Relaxed structures: CmAs

Films of CmAs with (001) faces were cut to different thicknesses. Each has the bulk's composition, and bare surfaces. The in-plane lattice was held at the bulk's, and all atoms relaxed.

CmAs (Fm-3m), spin-polarized, relaxed in PBEsol (our DFT code):
{"group": "Fm-3m", "cell": {"a": 5.819}, "sites": [["As", "4a", 0, 0, 0], ["Cm", "4b", 0, 0, 0.5]]}

CmAs (Fm-3m), spin-polarized, relaxed in r2SCAN (VASP):
{"group": "Fm-3m", "cell": {"a": 5.919}, "sites": [["As", "4a", 0, 0, 0], ["Cm", "4b", 0, 0, 0.5]]}

The (001) surface of CmAs (Fm-3m), 5.8 Å film, spin-polarized, relaxed in PBEsol (our DFT code):
4
Lattice="4.1148 0 0 0 4.1148 0 0 0 15.9097" pbc="T T F"
As 2.057 2.057 6.447
Cm 0 0 6.591
Cm 2.057 2.057 9.318
As 0 0 9.463

The (001) surface of CmAs (Fm-3m), 5.8 Å film, spin-polarized, relaxed in r2SCAN (VASP):
4
Lattice="4.1854 0 0 0 4.1854 0 0 0 15.9097" pbc="T T F"
As 2.093 2.093 6.43
Cm 0 0 6.581
Cm 2.093 2.093 9.329
As 0 0 9.479

The (001) surface of CmAs (Fm-3m), 8.7 Å film, spin-polarized, relaxed in PBEsol (our DFT code):
6
Lattice="4.1148 0 0 0 4.1148 0 0 0 18.8194" pbc="T T F"
As 2.057 2.057 6.465
Cm 0 0 6.572
As 0 0 9.41
Cm 2.057 2.057 9.41
Cm 0 0 12.247
As 2.057 2.057 12.354

The (001) surface of CmAs (Fm-3m), 8.7 Å film, spin-polarized, relaxed in r2SCAN (VASP):
6
Lattice="4.1854 0 0 0 4.1854 0 0 0 18.8194" pbc="T T F"
As 2.093 2.093 6.418
Cm 0 0 6.537
As 0 0 9.41
Cm 2.093 2.093 9.41
Cm 0 0 12.283
As 2.093 2.093 12.401

The (001) surface of CmAs (Fm-3m), 11.6 Å film, spin-polarized, relaxed in PBEsol (our DFT code):
8
Lattice="4.1148 0 0 0 4.1148 0 0 0 21.7291" pbc="T T F"
As 2.057 2.057 6.443
Cm 0 0 6.58
As 0 0 9.428
Cm 2.057 2.057 9.395
Cm 0 0 12.334
As 2.057 2.057 12.301
Cm 2.057 2.057 15.149
As 0 0 15.286

The (001) surface of CmAs (Fm-3m), 11.6 Å film, spin-polarized, relaxed in r2SCAN (VASP):
8
Lattice="4.1854 0 0 0 4.1854 0 0 0 21.7291" pbc="T T F"
As 2.093 2.093 6.382
Cm 0 0 6.516
As 0 0 9.399
Cm 2.093 2.093 9.369
As 2.093 2.093 12.33
Cm 0 0 12.361
Cm 2.093 2.093 15.213
As 0 0 15.347

The (001) surface of CmAs (Fm-3m), 14.5 Å film, spin-polarized, relaxed in PBEsol (our DFT code):
10
Lattice="4.1148 0 0 0 4.1148 0 0 0 24.6388" pbc="T T F"
As 2.057 2.057 6.446
Cm 0 0 6.573
As 0 0 9.413
Cm 2.057 2.057 9.402
Cm 0 0 12.319
As 2.057 2.057 12.319
As 0 0 15.226
Cm 2.057 2.057 15.237
Cm 0 0 18.066
As 2.057 2.057 18.193

The (001) surface of CmAs (Fm-3m), 14.5 Å film, spin-polarized, relaxed in r2SCAN (VASP):
10
Lattice="4.1854 0 0 0 4.1854 0 0 0 24.6388" pbc="T T F"
As 2.093 2.093 6.359
Cm 0 0 6.488
Cm 2.093 2.093 9.349
As 0 0 9.364
Cm 0 0 12.319
As 2.093 2.093 12.319
As 0 0 15.275
Cm 2.093 2.093 15.29
Cm 0 0 18.151
As 2.093 2.093 18.28
